Relaxed structures from a DFT study of Sn on Al's site in AlN (P63mc)

They can include metastable forms, forms that only their symmetry keeps from distorting, and reference structures, such as a clean host or a free molecule. Many lattices were held, and may come from another functional.

A supercell with the defect (35 Al, 36 N and 1 Sn atoms, charge +1), relaxed in r2SCAN:
72
Lattice="9.3154 0 0 4.6577 8.0673 0 0 0 9.952" pbc="T T T"
Al 3.151 1.798 0.014
Al 6.165 1.798 0.014
Sn 9.316 1.793 0
Al 4.658 4.482 0.006
Al 7.736 4.519 0.014
Al 10.895 4.519 0.014
Al 6.229 7.129 0.014
Al 12.402 7.13 0.014
Al 9.316 7.171 0.006
N 3.097 1.788 1.907
N 6.213 1.788 1.907
N 4.655 4.48 1.9
N 7.765 4.476 1.907
N 10.861 4.476 1.907
N 6.207 7.175 1.907
N 9.313 7.169 1.901
N 12.419 7.175 1.907
N 9.313 1.791 2.049
Al 4.657 0.892 2.499
Al 3.108 3.587 2.499
Al 6.207 3.587 2.499
Al 4.657 6.271 2.499
Al 7.767 6.277 2.499
Al 10.864 6.277 2.499
Al 1.587 0.876 2.556
Al 7.728 0.876 2.556
Al 9.315 3.625 2.556
N 1.56 0.896 4.432
N 4.66 0.897 4.389
N 7.76 0.896 4.432
N 3.11 3.589 4.39
N 6.211 3.589 4.39
N 9.318 3.594 4.432
N 4.66 6.274 4.39
N 7.766 6.277 4.389
N 10.869 6.277 4.389
Al 3.118 1.8 4.985
Al 6.197 1.8 4.985
Al 9.315 1.793 5.001
Al 4.658 4.482 4.984
Al 7.75 4.49 4.985
Al 10.881 4.49 4.985
Al 6.211 7.156 4.985
Al 9.316 7.171 4.982
Al 12.42 7.156 4.985
N 3.114 1.798 6.875
N 6.196 1.798 6.875
N 9.313 1.791 6.919
N 4.655 4.48 6.885
N 7.748 4.486 6.874
N 10.877 4.486 6.874
N 6.207 7.155 6.875
N 9.313 7.169 6.88
N 12.419 7.155 6.875
Al 1.582 0.879 7.409
Al 7.733 0.879 7.409
Al 9.315 3.619 7.409
Al 4.657 0.895 7.464
Al 3.108 3.587 7.467
Al 6.207 3.587 7.467
Al 4.658 6.271 7.467
Al 7.764 6.275 7.463
Al 10.866 6.275 7.463
N 1.666 0.834 9.317
N 7.654 0.834 9.317
N 9.318 3.716 9.317
N 4.66 0.892 9.363
N 3.103 3.585 9.373
N 6.217 3.585 9.373
N 4.66 6.282 9.373
N 7.77 6.28 9.363
N 10.865 6.28 9.363

A supercell with the defect (95 Al, 96 N and 1 Sn atoms, charge +1), relaxed in r2SCAN:
192
Lattice="12.4205 0 0 6.2102 10.7565 0 0 0 14.928" pbc="T T T"
Al 3.164 1.797 0.013
Al 6.21 1.793 0.007
Al 9.257 1.797 0.013
Al 4.662 4.485 0.006
Al 7.757 4.485 0.006
Al 10.834 4.531 0.013
Al 14.006 4.531 0.013
Al 6.21 7.165 0.006
Al 9.314 7.171 0.007
Al 12.421 7.179 0.006
Al 15.526 7.171 0.007
Al 7.788 9.806 0.013
Al 17.053 9.807 0.013
Al 10.875 9.856 0.006
Al 13.966 9.856 0.006
N 3.1 1.79 1.906
N 6.21 1.793 1.905
N 9.319 1.79 1.906
N 4.655 4.48 1.904
N 7.765 4.48 1.904
N 10.871 4.479 1.906
N 13.968 4.479 1.906
N 6.21 7.173 1.904
N 9.314 7.17 1.905
N 12.42 7.169 1.905
N 15.526 7.17 1.905
N 7.762 9.864 1.906
N 10.866 9.86 1.905
N 13.974 9.86 1.905
N 17.078 9.864 1.906
N 12.42 1.793 2.043
Al 4.664 0.894 2.502
Al 7.757 0.894 2.502
Al 3.107 3.587 2.505
Al 6.21 3.586 2.497
Al 9.313 3.587 2.505
Al 4.658 6.274 2.498
Al 7.762 6.274 2.498
Al 10.867 6.281 2.503
Al 13.974 6.281 2.502
Al 6.21 8.961 2.505
Al 9.321 8.96 2.502
Al 12.421 8.964 2.497
Al 15.52 8.96 2.502
Al 1.589 0.875 2.555
Al 10.832 0.875 2.555
Al 12.42 3.628 2.555
N 1.558 0.893 4.427
N 4.657 0.898 4.397
N 7.764 0.898 4.397
N 10.863 0.894 4.427
N 3.103 3.585 4.4
N 6.211 3.586 4.393
N 9.318 3.585 4.4
N 12.421 3.592 4.427
N 4.658 6.275 4.393
N 7.763 6.275 4.393
N 10.868 6.274 4.397
N 13.974 6.274 4.397
N 6.211 8.966 4.4
N 9.315 8.964 4.397
N 12.421 8.964 4.393
N 15.527 8.965 4.396
Al 3.113 1.795 5.004
Al 6.21 1.794 4.987
Al 9.308 1.795 5.004
Al 12.42 1.793 5.009
Al 4.66 4.483 4.986
Al 7.76 4.483 4.986
Al 10.862 4.487 5.004
Al 13.979 4.487 5.004
Al 6.21 7.168 4.986
Al 9.314 7.17 4.987
Al 12.42 7.172 4.987
Al 15.527 7.17 4.987
Al 7.764 9.852 5.004
Al 10.869 9.859 4.987
Al 13.972 9.859 4.987
Al 17.077 9.852 5.004
N 3.106 1.793 6.896
N 6.21 1.793 6.882
N 9.314 1.793 6.896
N 12.42 1.792 6.901
N 4.658 4.482 6.882
N 7.761 4.482 6.882
N 10.866 4.482 6.896
N 13.974 4.482 6.896
N 6.21 7.169 6.882
N 9.314 7.17 6.882
N 12.42 7.171 6.882
N 15.526 7.17 6.882
N 7.763 9.858 6.896
N 10.868 9.859 6.882
N 13.972 9.859 6.882
N 17.077 9.858 6.896
Al 1.554 0.895 7.483
Al 4.662 0.894 7.473
Al 7.759 0.894 7.473
Al 10.866 0.895 7.483
Al 3.11 3.588 7.476
Al 6.21 3.586 7.472
Al 9.31 3.588 7.476
Al 12.42 3.587 7.483
Al 4.658 6.274 7.472
Al 7.762 6.274 7.472
Al 10.868 6.279 7.473
Al 13.973 6.279 7.473
Al 6.21 8.958 7.476
Al 9.319 8.961 7.473
Al 12.421 8.964 7.472
Al 15.522 8.961 7.473
N 1.553 0.897 9.386
N 4.662 0.894 9.369
N 7.76 0.895 9.369
N 10.868 0.897 9.386
N 3.11 3.588 9.37
N 6.211 3.586 9.37
N 9.311 3.589 9.37
N 12.421 3.586 9.386
N 4.659 6.275 9.37
N 7.763 6.275 9.37
N 10.869 6.279 9.369
N 13.973 6.279 9.369
N 6.211 8.959 9.37
N 9.32 8.962 9.369
N 12.421 8.964 9.369
N 15.522 8.962 9.369
Al 3.116 1.797 9.947
Al 9.305 1.797 9.947
Al 10.859 4.489 9.947
Al 13.982 4.489 9.947
Al 7.765 9.849 9.947
Al 17.076 9.849 9.947
Al 6.21 1.794 9.955
Al 12.421 1.793 9.961
Al 4.661 4.484 9.958
Al 7.759 4.484 9.958
Al 6.21 7.167 9.958
Al 9.314 7.17 9.955
Al 12.42 7.173 9.956
Al 15.527 7.17 9.955
Al 10.87 9.859 9.956
Al 13.971 9.859 9.956
N 3.118 1.798 11.845
N 9.302 1.798 11.845
N 10.856 4.491 11.845
N 13.984 4.491 11.845
N 7.765 9.845 11.845
N 17.076 9.845 11.845
N 6.21 1.795 11.853
N 12.42 1.792 11.891
N 4.659 4.482 11.859
N 7.76 4.483 11.859
N 6.21 7.168 11.859
N 9.312 7.169 11.853
N 12.42 7.171 11.856
N 15.528 7.169 11.853
N 10.868 9.859 11.856
N 13.972 9.86 11.856
Al 1.585 0.877 12.381
Al 4.667 0.895 12.437
Al 7.754 0.895 12.437
Al 10.836 0.878 12.381
Al 3.109 3.588 12.437
Al 6.21 3.586 12.443
Al 9.311 3.588 12.437
Al 12.42 3.623 12.381
Al 4.658 6.274 12.443
Al 7.763 6.274 12.443
Al 10.865 6.283 12.437
Al 13.976 6.283 12.437
Al 6.21 8.958 12.436
Al 9.321 8.957 12.437
Al 12.421 8.964 12.443
Al 15.52 8.957 12.437
N 1.67 0.828 14.292
N 10.753 0.83 14.292
N 4.676 0.891 14.339
N 7.746 0.892 14.339
N 3.1 3.583 14.345
N 6.211 3.585 14.345
N 9.321 3.583 14.345
N 12.42 3.722 14.292
N 4.657 6.275 14.345
N 7.764 6.276 14.345
N 10.865 6.293 14.339
N 13.977 6.293 14.339
N 6.211 8.969 14.345
N 9.33 8.952 14.339
N 12.421 8.964 14.343
N 15.513 8.952 14.339
Sn 12.422 1.794 14.921

A supercell with the defect (35 Al, 36 N and 1 Sn atoms, charge +1), relaxed in HSE06 with r2SCAN's correction to the forces for the k-mesh:
72
Lattice="9.3133 0 0 4.6567 8.0656 0 0 0 9.9491" pbc="T T T"
Al 3.149 1.797 0.014
Al 6.164 1.797 0.014
Sn 9.313 1.792 0.001
Al 4.657 4.481 0.006
Al 7.735 4.518 0.014
Al 10.892 4.518 0.014
Al 6.228 7.129 0.014
Al 12.399 7.129 0.014
Al 9.313 7.17 0.006
N 3.096 1.788 1.906
N 6.212 1.788 1.906
N 4.654 4.479 1.899
N 7.763 4.475 1.906
N 10.858 4.475 1.906
N 6.206 7.173 1.906
N 9.311 7.167 1.901
N 12.416 7.173 1.906
N 9.311 1.79 2.041
Al 4.656 0.891 2.498
Al 3.107 3.586 2.498
Al 6.206 3.586 2.498
Al 4.656 6.27 2.498
Al 7.765 6.275 2.498
Al 10.861 6.275 2.498
Al 1.586 0.876 2.554
Al 7.727 0.876 2.554
Al 9.313 3.624 2.554
N 1.56 0.896 4.431
N 4.659 0.897 4.388
N 7.759 0.896 4.431
N 3.109 3.588 4.389
N 6.209 3.588 4.389
N 9.316 3.593 4.431
N 4.659 6.273 4.389
N 7.765 6.276 4.388
N 10.867 6.276 4.388
Al 3.118 1.8 4.983
Al 6.196 1.8 4.983
Al 9.313 1.793 4.999
Al 4.657 4.481 4.983
Al 7.748 4.489 4.983
Al 10.879 4.489 4.983
Al 6.209 7.155 4.983
Al 9.313 7.17 4.98
Al 12.418 7.155 4.983
N 3.113 1.797 6.873
N 6.195 1.797 6.873
N 9.311 1.79 6.917
N 4.654 4.479 6.883
N 7.747 4.485 6.873
N 10.875 4.485 6.873
N 6.206 7.154 6.873
N 9.311 7.167 6.878
N 12.416 7.154 6.873
Al 1.581 0.879 7.408
Al 7.732 0.879 7.408
Al 9.313 3.618 7.408
Al 4.656 0.894 7.461
Al 3.107 3.586 7.465
Al 6.205 3.586 7.465
Al 4.656 6.269 7.465
Al 7.762 6.274 7.461
Al 10.864 6.274 7.461
N 1.66 0.838 9.318
N 7.658 0.837 9.318
N 9.316 3.708 9.318
N 4.659 0.892 9.36
N 3.102 3.584 9.37
N 6.216 3.584 9.37
N 4.659 6.281 9.37
N 7.769 6.278 9.36
N 10.863 6.278 9.36

A supercell with the defect (35 Al, 36 N and 1 Sn atoms, charge +1), relaxed in PBEsol with r2SCAN's correction to the forces for the k-mesh:
72
Lattice="9.3391 0 0 4.6695 8.0879 0 0 0 9.9644" pbc="T T T"
Al 3.158 1.803 0.014
Al 6.182 1.803 0.014
Sn 9.34 1.798 0.001
Al 4.67 4.493 0.005
Al 7.756 4.529 0.014
Al 10.923 4.53 0.014
Al 6.244 7.148 0.014
Al 12.435 7.148 0.014
Al 9.339 7.19 0.005
N 3.105 1.793 1.91
N 6.228 1.793 1.91
N 4.667 4.491 1.903
N 7.784 4.487 1.91
N 10.888 4.487 1.91
N 6.222 7.192 1.91
N 9.336 7.187 1.904
N 12.45 7.192 1.91
N 9.336 1.795 2.052
Al 4.669 0.894 2.501
Al 3.116 3.596 2.501
Al 6.222 3.596 2.501
Al 4.669 6.286 2.501
Al 7.786 6.292 2.501
Al 10.891 6.292 2.501
Al 1.591 0.878 2.558
Al 7.747 0.878 2.558
Al 9.339 3.635 2.558
N 1.564 0.898 4.44
N 4.672 0.9 4.395
N 7.78 0.898 4.44
N 3.118 3.598 4.397
N 6.227 3.598 4.397
N 9.342 3.603 4.44
N 4.672 6.29 4.397
N 7.787 6.294 4.395
N 10.897 6.294 4.395
Al 3.127 1.805 4.99
Al 6.213 1.805 4.99
Al 9.339 1.798 5.006
Al 4.67 4.494 4.99
Al 7.769 4.502 4.99
Al 10.909 4.502 4.99
Al 6.226 7.174 4.99
Al 9.339 7.19 4.987
Al 12.452 7.174 4.99
N 3.122 1.802 6.884
N 6.211 1.802 6.884
N 9.336 1.795 6.927
N 4.667 4.491 6.895
N 7.767 4.497 6.884
N 10.905 4.497 6.884
N 6.223 7.173 6.884
N 9.336 7.187 6.89
N 12.45 7.173 6.884
Al 1.584 0.882 7.416
Al 7.754 0.882 7.417
Al 9.339 3.627 7.416
Al 4.669 0.897 7.472
Al 3.116 3.596 7.476
Al 6.222 3.596 7.476
Al 4.669 6.287 7.476
Al 7.784 6.291 7.472
Al 10.894 6.291 7.472
N 1.669 0.838 9.33
N 7.676 0.838 9.33
N 9.342 3.724 9.33
N 4.672 0.894 9.375
N 3.111 3.594 9.385
N 6.233 3.594 9.385
N 4.672 6.298 9.385
N 7.791 6.296 9.375
N 10.893 6.297 9.375
